Relaxed structures: Ga3AlN2As2

In Ga3AlN2As2, every Ga atom was replaced by B or In. Each began in the structure of Ga3AlN2As2, and the atoms and the lattice relaxed within its symmetry.

Ga3AlN2As2 (Cm), relaxed in PBEsol (our DFT code):
{"group": "Cm", "cell": {"a": 13.497, "b": 3.537, "c": 6.146, "beta": 117.04}, "sites": [["Al", "2a", 0.2763, 0.5, 0.4421], ["As", "2a", 0.0654, 0, 0.7304], ["As", "2a", 0.069, 0.5, 0.235], ["Ga", "2a", 0.2695, 0, 0.9409], ["Ga", "2a", 0.4734, 0, 0.8088], ["Ga", "2a", 0.4741, 0.5, 0.3044], ["N", "2a", 0.3105, 0, 0.6341], ["N", "2a", 0.3117, 0.5, 0.1542]]}

Ga3AlN2As2 (Cm), relaxed in MS-PBEl (VASP):
{"group": "Cm", "cell": {"a": 13.553, "b": 3.564, "c": 6.197, "beta": 117.17}, "sites": [["Al", "2a", 0.2753, 0.5, 0.1112], ["As", "2a", 0.0655, 0, 0.3985], ["As", "2a", 0.0669, 0.5, 0.8996], ["Ga", "2a", 0.2706, 0, 0.6007], ["Ga", "2a", 0.474, 0, 0.139], ["Ga", "2a", 0.4744, 0.5, 0.6406], ["N", "2a", 0.3111, 0, 0.9917], ["N", "2a", 0.3123, 0.5, 0.4688]]}

Ga3AlN2As2 (Cm), relaxed in HSE06 (our DFT code):
{"group": "Cm", "cell": {"a": 13.481, "b": 3.542, "c": 6.196, "beta": 117.36}, "sites": [["Al", "2a", 0.2751, 0.5, 0.4411], ["As", "2a", 0.0647, 0, 0.7287], ["As", "2a", 0.0682, 0.5, 0.2329], ["Ga", "2a", 0.2684, 0, 0.9409], ["Ga", "2a", 0.4747, 0, 0.8104], ["Ga", "2a", 0.4756, 0.5, 0.3066], ["N", "2a", 0.3112, 0, 0.6347], ["N", "2a", 0.3122, 0.5, 0.1548]]}

Ga3AlN2As2 (Cm), relaxed in LDA (CP2K):
{"group": "Cm", "cell": {"a": 13.422, "b": 3.516, "c": 6.111, "beta": 117.05}, "sites": [["Al", "2a", 0.2241, 0, 0.5582], ["As", "2a", 0.431, 0, 0.7651], ["As", "2a", 0.4349, 0.5, 0.2701], ["Ga", "2a", 0.0254, 0, 0.6951], ["Ga", "2a", 0.026, 0.5, 0.1906], ["Ga", "2a", 0.2309, 0.5, 0.0596], ["N", "2a", 0.1882, 0, 0.8454], ["N", "2a", 0.1894, 0.5, 0.3659]]}

B3AlN2As2 (Cm), unstable to distortion according to a learned potential, relaxed in PBEsol (our DFT code):
{"group": "Cm", "cell": {"a": 11.56, "b": 3.116, "c": 5.404, "beta": 116.49}, "sites": [["Al", "2a", 0.2169, 0, 0.5486], ["As", "2a", 0.442, 0.5, 0.2758], ["As", "2a", 0.4463, 0, 0.7684], ["B", "2a", 0.0208, 0.5, 0.1732], ["B", "2a", 0.0347, 0, 0.7039], ["B", "2a", 0.2288, 0.5, 0.0856], ["N", "2a", 0.1744, 0.5, 0.3063], ["N", "2a", 0.1862, 0, 0.8881]]}

B3AlN2As2 (Cm), unstable to distortion according to a learned potential, relaxed in BLYP (VASP):
{"group": "Cm", "cell": {"a": 11.783, "b": 3.2, "c": 5.495, "beta": 116.37}, "sites": [["Al", "2a", 0.2797, 0.5, 0.4506], ["As", "2a", 0.0524, 0.5, 0.2278], ["As", "2a", 0.0571, 0, 0.7231], ["B", "2a", 0.2714, 0, 0.912], ["B", "2a", 0.4675, 0.5, 0.2963], ["B", "2a", 0.4792, 0, 0.8246], ["N", "2a", 0.3174, 0.5, 0.1227], ["N", "2a", 0.3253, 0, 0.693]]}

B3AlN2As2 (Cm), unstable to distortion according to a learned potential, relaxed in r2SCAN (our DFT code):
{"group": "Cm", "cell": {"a": 11.587, "b": 3.133, "c": 5.412, "beta": 116.52}, "sites": [["Al", "2a", 0.2822, 0.5, 0.4519], ["As", "2a", 0.0536, 0.5, 0.2301], ["As", "2a", 0.0573, 0, 0.7234], ["B", "2a", 0.2705, 0, 0.913], ["B", "2a", 0.467, 0.5, 0.2966], ["B", "2a", 0.4796, 0, 0.8261], ["N", "2a", 0.3149, 0.5, 0.1169], ["N", "2a", 0.3249, 0, 0.6921]]}

B3AlN2As2 (Cm), unstable to distortion according to a learned potential, relaxed in TM (VASP):
{"group": "Cm", "cell": {"a": 11.537, "b": 3.115, "c": 5.396, "beta": 116.41}, "sites": [["Al", "2a", 0.2153, 0, 0.5491], ["As", "2a", 0.4418, 0.5, 0.2742], ["As", "2a", 0.4456, 0, 0.7651], ["B", "2a", 0.0202, 0.5, 0.1709], ["B", "2a", 0.0355, 0, 0.7032], ["B", "2a", 0.2296, 0.5, 0.0884], ["N", "2a", 0.1745, 0.5, 0.3087], ["N", "2a", 0.1875, 0, 0.8904]]}

B3AlN2As2 (Cm), unstable to distortion according to a learned potential, relaxed in MS-PBEl (VASP):
{"group": "Cm", "cell": {"a": 11.63, "b": 3.145, "c": 5.436, "beta": 116.51}, "sites": [["Al", "2a", 0.2826, 0.5, 0.452], ["As", "2a", 0.0532, 0.5, 0.2311], ["As", "2a", 0.0577, 0, 0.7238], ["B", "2a", 0.2705, 0, 0.9128], ["B", "2a", 0.4661, 0.5, 0.2965], ["B", "2a", 0.4801, 0, 0.827], ["N", "2a", 0.3142, 0.5, 0.1149], ["N", "2a", 0.3255, 0, 0.6919]]}

B3AlN2As2 (Cm), unstable to distortion according to a learned potential, relaxed in HSE06 (our DFT code):
{"group": "Cm", "cell": {"a": 11.567, "b": 3.116, "c": 5.398, "beta": 116.55}, "sites": [["Al", "2a", 0.2823, 0.5, 0.4523], ["As", "2a", 0.0531, 0.5, 0.2295], ["As", "2a", 0.0576, 0, 0.7233], ["B", "2a", 0.2712, 0, 0.9149], ["B", "2a", 0.4664, 0.5, 0.2965], ["B", "2a", 0.4794, 0, 0.8256], ["N", "2a", 0.3146, 0.5, 0.1151], ["N", "2a", 0.3253, 0, 0.6928]]}

B3AlN2As2 (Cm), unstable to distortion according to a learned potential, relaxed in LDA (CP2K):
{"group": "Cm", "cell": {"a": 11.494, "b": 3.087, "c": 5.358, "beta": 116.51}, "sites": [["Al", "2a", 0.2181, 0, 0.5491], ["As", "2a", 0.4421, 0.5, 0.2763], ["As", "2a", 0.4466, 0, 0.7696], ["B", "2a", 0.0204, 0.5, 0.1739], ["B", "2a", 0.0339, 0, 0.703], ["B", "2a", 0.2288, 0.5, 0.0843], ["N", "2a", 0.1743, 0.5, 0.3072], ["N", "2a", 0.1858, 0, 0.8866]]}

In3AlN2As2 (Cm), relaxed in PBEsol (our DFT code):
{"group": "Cm", "cell": {"a": 14.029, "b": 3.777, "c": 7.588, "beta": 122.12}, "sites": [["Al", "2a", 0.2689, 0.5, 0.4161], ["As", "2a", 0.0539, 0.5, 0.1698], ["As", "2a", 0.0799, 0, 0.7322], ["In", "2a", 0.0054, 0, 0.3376], ["In", "2a", 0.2615, 0, 0.097], ["In", "2a", 0.4614, 0, 0.7602], ["N", "2a", 0.292, 0, 0.4998], ["N", "2a", 0.327, 0.5, 0.2373]]}

In3AlN2As2 (Cm), relaxed in r2SCAN (our DFT code):
{"group": "Cm", "cell": {"a": 14.035, "b": 3.808, "c": 7.617, "beta": 122.47}, "sites": [["Al", "2a", 0.2328, 0, 0.5887], ["As", "2a", 0.4194, 0.5, 0.2646], ["As", "2a", 0.4494, 0, 0.8285], ["In", "2a", 0.0378, 0.5, 0.2391], ["In", "2a", 0.2353, 0.5, 0.9024], ["In", "2a", 0.4935, 0.5, 0.6583], ["N", "2a", 0.1743, 0, 0.7644], ["N", "2a", 0.2073, 0.5, 0.504]]}

In3AlN2As2 (Cm), relaxed in HSE06 (our DFT code):
{"group": "Cm", "cell": {"a": 13.932, "b": 3.852, "c": 7.546, "beta": 121.58}, "sites": [["Al", "2a", 0.2316, 0, 0.8743], ["As", "2a", 0.4206, 0.5, 0.5785], ["As", "2a", 0.4482, 0, 0.0708], ["In", "2a", 0.0361, 0.5, 0.8302], ["In", "2a", 0.2375, 0.5, 0.5854], ["In", "2a", 0.4959, 0.5, 0.3274], ["N", "2a", 0.1732, 0, 0.5817], ["N", "2a", 0.2069, 0.5, 0.9017]]}

In3AlN2As2 (Cm), relaxed in LDA (CP2K):
{"group": "Cm", "cell": {"a": 13.908, "b": 3.755, "c": 7.533, "beta": 121.96}, "sites": [["Al", "2a", 0.2318, 0, 0.5839], ["As", "2a", 0.4199, 0.5, 0.2675], ["As", "2a", 0.446, 0, 0.831], ["In", "2a", 0.039, 0.5, 0.2404], ["In", "2a", 0.2382, 0.5, 0.9029], ["In", "2a", 0.4937, 0.5, 0.6617], ["N", "2a", 0.1726, 0, 0.7608], ["N", "2a", 0.2088, 0.5, 0.5018]]}

In3AlN2As2 (Cm), held on the lattice of Ga3AlN2As2, relaxed in PBEsol (our DFT code):
{"group": "Cm", "cell": {"a": 13.497, "b": 3.537, "c": 6.145, "beta": 117.04}, "sites": [["Al", "2a", 0.2961, 0.5, 0.4521], ["As", "2a", 0.0461, 0, 0.6685], ["As", "2a", 0.1072, 0.5, 0.4164], ["In", "2a", 0.2546, 0, 0.9008], ["In", "2a", 0.4541, 0.5, 0.1852], ["In", "2a", 0.4912, 0, 0.8863], ["N", "2a", 0.2874, 0.5, 0.137], ["N", "2a", 0.3133, 0, 0.6038]]}

In3AlN2As2 (Cm), held on the lattice of Ga3AlN2As2, relaxed in HSE06 (our DFT code):
{"group": "Cm", "cell": {"a": 13.481, "b": 3.542, "c": 6.196, "beta": 117.36}, "sites": [["Al", "2a", 0.295, 0.5, 0.1426], ["As", "2a", 0.0457, 0, 0.4142], ["As", "2a", 0.1059, 0.5, 0.8063], ["In", "2a", 0.2539, 0, 0.6081], ["In", "2a", 0.4575, 0.5, 0.7191], ["In", "2a", 0.4888, 0, 0.0941], ["N", "2a", 0.2906, 0.5, 0.4442], ["N", "2a", 0.3126, 0, 0.0213]]}

In3AlN2As2 (Cm), held on the lattice of Ga3AlN2As2, relaxed in LDA (CP2K):
{"group": "Cm", "cell": {"a": 13.422, "b": 3.516, "c": 6.111, "beta": 117.05}, "sites": [["Al", "2a", 0.2044, 0, 0.549], ["As", "2a", 0.3923, 0, 0.5805], ["As", "2a", 0.4542, 0.5, 0.3322], ["In", "2a", 0.0084, 0.5, 0.1126], ["In", "2a", 0.0457, 0, 0.8163], ["In", "2a", 0.2456, 0.5, 0.0996], ["N", "2a", 0.1866, 0.5, 0.3973], ["N", "2a", 0.2127, 0, 0.8625]]}
